Si6Ge5Sn (P3m1)

The starting structure is that of Ge (Fd-3m), with 1/2 of the Ge replaced by Si and 1/12 of the Ge replaced by Sn in one ordered arrangement.

VASP relaxed the cell in PBEsol, with PBE PAW potentials (Si, Ge_d, Sn_d), a 500 eV cutoff, Gaussian smearing of 0.1 eV. That geometry also served for the hybrid HSE06 (VASP). A copy was also relaxed with the machine-learned potential MACE-MPA-0 and r2SCAN (VASP).

Computing times, on virtual CPUs of a shared server
Method | k-points | One run
PBEsol (VASP) | 8×8×2 | not given
r2SCAN (VASP) | 8×8×2 | not given
MS2 (GPAW) | 8×8×2 | 6.8 min on 2 CPUs
HSE06 (VASP) | 4×4×1 | not given
MACE-MPA-0 | n/a | under 1 s on 1 CPU
One run is the wall time to compute the 12-atom cell from scratch, at fixed geometry with those k-points, plus any analysis of its bands, orbitals and charges, which differs between methods.

Property | Method and value
Band gap (eV) | PBEsol gives 0.08, HSE06 gives 0.71, r2SCAN gives 0.34
Formation energy (eV/atom) | PBEsol gives 0.052, MACE-MPA-0 gives 0.048, r2SCAN gives 0.061
Volume per atom (Å³) | PBEsol gives 22.20, MACE-MPA-0 gives 22.70, r2SCAN gives 22.36
Bulk modulus (GPa) | MACE-MPA-0 gives 75
Harmonic-mean electron mass (m_e) | r2SCAN gives 0.284
Harmonic-mean hole mass (m_e) | r2SCAN gives 0.17

At 0 K, MACE-MPA-0 finds no imaginary vibration in a supercell of 48 atoms. In PBEsol it is unstable against its elements.

The crystal is trigonal (P3m1). Its primitive cell in extended XYZ format, in Å:
12
Lattice="3.9723 0 0 -1.9861 -3.4401 0 0 0 -19.4968" pbc="T T T"
Si 1.986 -1.147 -4.078
Si 1.986 -1.147 -6.432
Si 0 0 -7.159
Si 1.986 -1.147 -14.04
Si 1.986 -1.147 -16.382
Si 0 0 -17.11
Ge 0 0 -0.015
Ge 0 -2.293 -0.85
Ge 0 -2.293 -3.304
Ge 0 0 -9.563
Ge 0 -2.293 -10.4
Sn 0 -2.293 -13.027